W2Mo2CP3 (P3m1)

This crystal was modelled from W2Mo2CN3 (P3m1; itself made from MoN by substitution) by replacing N by P.

We optimised the atoms and lattice with plane-wave PBEsol in VASP, keeping the symmetry. For comparison we relaxed it with the machine-learned potential PET-MAD-S 1.6 and r2SCAN (VASP).

Computing times, on virtual CPUs of a shared server
Method | k-points | One run
PBEsol (VASP) | 13×13×3 | 3.4 min on 1 CPU
r2SCAN (VASP) | 13×13×3 | 2.9 min on 4 CPUs
PET-MAD-S 1.6 | n/a | under 1 s on 1 CPU
One run is the wall time to compute the 8-atom cell from scratch, at fixed geometry with those k-points, plus any analysis of its bands, orbitals and charges, which differs between methods.

The density of states is a broadened average over interpolated bands, and can be 20% or more from the value at the Fermi level itself. The formation energy's elemental references include diamond-cubic C and orthorhombic P.

Method | Formation energy (eV/atom) | Volume per atom (Å³) | Bulk modulus (GPa) | Density of states at E_F (states/eV per atom)
PBEsol | −0.404 | 13.15 | n/a | 0.40
PET-MAD-S 1.6 | n/a | 13.36 | 249 | n/a
r2SCAN | −0.339 | 13.34 | n/a | 0.36

It has no band gap in PBEsol, and the states at the Fermi level are mainly Mo d and W d.

At 0 K, PET-MAD-S 1.6 finds no imaginary vibration in a supercell of 32 atoms.

Trigonal, P3m1 (No. 156), with a = 3.104 Å, c = 12.608 Å
C 1a (0, 0, 0.1265)
P 1c (2/3, 1/3, 0.6260), 1a (0, 0, 0.3626), 1c (2/3, 1/3, 0.8850)
Mo 1b (1/3, 2/3, 0.7548), 1b (1/3, 2/3, 0.0154)
W 1b (1/3, 2/3, 0.2336), 1b (1/3, 2/3, 0.4960)